Relaxed structures: LaPd2Ge2

One point defect at a time was put into LaPd2Ge2: Pd vacancy; La-on-Pd antisite; O interstitial. The perfect cell has 25 atoms. Its lattice was held, and the atoms relaxed.

A neutral Pd vacancy in LaPd2Ge2 (I4/mmm), 25-atom cell, relaxed in r2SCAN:
{"group": "I-4", "cell": {"a": 9.807, "c": 10.123}, "sites": [["Ge", "4e", 0, 0, 0.1247], ["Ge", "8g", 0.0971, 0.3014, 0.3705], ["Ge", "8g", 0.1, 0.3012, 0.6204], ["La", "2b", 0, 0, 0.5], ["La", "8g", 0.099, 0.3031, 0.0059], ["Pd", "2d", 0, 0.5, 0.75], ["Pd", "8g", 0.0975, 0.798, 0.7495], ["Pd", "8g", 0.1038, 0.801, 0.2477]]}

A neutral Pd vacancy in LaPd2Ge2 (I4/mmm), 25-atom cell, relaxed in PBE:
{"group": "I-4", "cell": {"a": 9.863, "c": 10.191}, "sites": [["Ge", "4e", 0, 0, 0.1249], ["Ge", "8g", 0.0948, 0.3062, 0.3694], ["Ge", "8g", 0.0994, 0.3009, 0.6206], ["La", "2b", 0, 0, 0.5], ["La", "8g", 0.0996, 0.3022, 0.0042], ["Pd", "2d", 0, 0.5, 0.75], ["Pd", "8g", 0.1002, 0.7992, 0.7486], ["Pd", "8g", 0.1035, 0.8014, 0.248]]}

A neutral La-on-Pd antisite in LaPd2Ge2 (I4/mmm), 25-atom cell, relaxed in r2SCAN:
{"group": "I-4", "cell": {"a": 9.807, "c": 10.123}, "sites": [["Ge", "4e", 0, 0, 0.1226], ["Ge", "8g", 0.1019, 0.2976, 0.6362], ["Ge", "8g", 0.107, 0.2781, 0.3975], ["La", "2b", 0, 0, 0.5], ["La", "2c", 0, 0.5, 0.25], ["La", "8g", 0.1002, 0.2985, 0.9901], ["Pd", "2d", 0, 0.5, 0.75], ["Pd", "8g", 0.0978, 0.8039, 0.7534], ["Pd", "8g", 0.0993, 0.7977, 0.2413]]}

A neutral La-on-Pd antisite in LaPd2Ge2 (I4/mmm), 25-atom cell, relaxed in PBE:
{"group": "I-4", "cell": {"a": 9.863, "c": 10.191}, "sites": [["Ge", "4e", 0, 0, 0.1228], ["Ge", "8g", 0.1017, 0.2972, 0.6367], ["Ge", "8g", 0.1067, 0.2781, 0.3973], ["La", "2b", 0, 0, 0.5], ["La", "2c", 0, 0.5, 0.25], ["La", "8g", 0.1004, 0.2983, 0.9896], ["Pd", "2d", 0, 0.5, 0.75], ["Pd", "8g", 0.0982, 0.804, 0.7537], ["Pd", "8g", 0.0985, 0.7964, 0.2415]]}

A neutral O interstitial in LaPd2Ge2 (I4/mmm), 25-atom cell, relaxed in r2SCAN:
26
Lattice="6.5784 -2.1928 -5.0617 2.1928 6.5784 5.0617 6.5784 -2.1928 5.0617" pbc="T T T"
Pd 6.468 -0.068 -2.505
O 8.177 -2.194 -0.492
La 8.79 -0.041 -0.074
La 0.036 -0.012 0.018
La 4.426 0.014 0.041
Ge 10.998 -2.2 1.176
Ge 6.582 2.193 1.246
Ge 10.901 2.161 1.299
Ge 6.392 -2.127 1.448
Ge 2.142 2.249 1.351
Pd 2.537 0.013 2.327
Pd 6.48 4.399 2.428
Pd 10.974 -0.083 2.516
Pd 6.843 0.031 2.475
Pd 8.825 -2.154 2.633
Pd 4.391 2.249 2.572
Pd 8.722 2.181 2.578
Ge 4.667 -0.015 3.696
Ge 13.203 -0.089 3.791
Ge 8.625 4.351 3.797
Ge 8.863 0.032 3.897
Ge 4.429 4.404 3.857
La 6.61 2.195 5.105
La 10.934 2.238 5.063
Pd 8.863 2.305 7.612
Pd 6.391 4.283 7.734

A neutral O interstitial in LaPd2Ge2 (I4/mmm), 25-atom cell, relaxed in PBE:
26
Lattice="6.6166 -2.2055 -5.0955 2.2055 6.6166 5.0955 6.6166 -2.2055 5.0955" pbc="T T T"
Pd 8.902 -2.221 -2.697
Pd 6.636 -0.07 -2.523
O 8.255 -2.202 -0.289
La 4.432 0.009 0.047
La 8.85 -0.022 -0.047
Ge 11.146 -2.217 1.188
Ge 6.623 2.236 1.239
Ge 10.952 2.137 1.256
Ge 2.208 2.242 1.302
Ge 6.4 -2.131 1.503
Pd 6.549 4.447 2.441
Pd 11.065 -0.113 2.525
Pd 6.853 0.087 2.495
Pd 4.418 2.185 2.564
Pd 8.794 2.276 2.589
Pd 8.902 -2.171 2.652
Ge 4.632 -0.038 3.703
Ge 13.294 -0.076 3.802
Ge 4.469 4.397 3.84
Ge 8.922 0.053 3.865
Ge 8.696 4.418 3.861
La 6.649 2.216 5.113
La 11.005 2.231 5.114
La 2.239 6.601 5.075
Pd 8.93 2.272 7.627
Pd 6.351 4.332 7.781
